Computed properties of Ti2MnF9 (P-3m1)

The starting structure is a calculated one, made by putting other elements into a structure from the Materials Project or the Crystallography Open Database and relaxing it with the learned potential PET-OMat.

How was it computed?
Structure relaxed by PBEsol in our DFT code. Relaxed separately: the hybrid HSE06 (our DFT code).

Computing times, on virtual CPUs of a shared AMD EPYC server
Method | k-points | One run
PBEsol (our DFT code) | 6×6×4 | 38 s on 1 CPU
r2SCAN (our DFT code) | 6×6×4 | 39 s on 1 CPU
TM (VASP) | 6×6×4 | not given
HSE06 (our DFT code) | 6×6×4 | 46 s on 8 CPUs
HSE12 (our DFT code) | 6×6×4 | 46 s on 8 CPUs
One run is the wall time to compute the 12-atom cell from scratch, at fixed geometry with those k-points, plus any analysis of its bands, orbitals and charges, which differs between methods.

The formation energy's elemental references include antiferromagnetic fcc Mn. HSE06 tends to make a metal's bands too wide and its moments too large, so a GGA is often nearer to measurement. Bulk Ti2MnF9 was computed with parallel spins. At its relaxed geometry under PBEsol, the lower of two antiparallel starts ends within 15 meV per magnetic atom, so the true order is left open.

What does the calculation predict?
Property | PBEsol | HSE06
Formation energy (eV/atom) | −3.123 | −3.436
Spin moment per atom (μB) | 0.50 | 0.50
Volume per atom (Å³) | 15.20 | 15.47
Bulk modulus (GPa) | 90 | n/a

It has no band gap in PBEsol, and the states at the Fermi level are mainly Ti d. It has none in HSE06 or HSE12 either. The hybrid HSE06 in the program VASP has no result, as it failed a test of convergence. PBEsol+DMFT in the program w2dynamics has no result, as its self-consistent loop didn't settle.

What is known of its stability?
At 0 K, PBEsol finds no imaginary vibration at the zone centre, though r2SCAN in our DFT code finds it unstable, with imaginary vibration at the zone centre (down to 470i cm⁻¹).

Where are the atoms?
The crystal is trigonal (P-3m1). Its primitive cell in POSCAR format:
Ti2MnF9
1.0
5.5392 0 0
-2.7696 4.7971 0
0 0 6.8666
F Ti Mn
9 2 1
Direct
0.5 0 0.5
0 0.5 0.5
0.5 0.5 0.5
0.1719 0.8281 0.1817
0.8281 0.1719 0.8183
0.1719 0.3439 0.1817
0.8281 0.6561 0.8183
0.6561 0.8281 0.1817
0.3439 0.1719 0.8183
0.3333 0.6667 0.3343
0.6667 0.3333 0.6657
0 0 0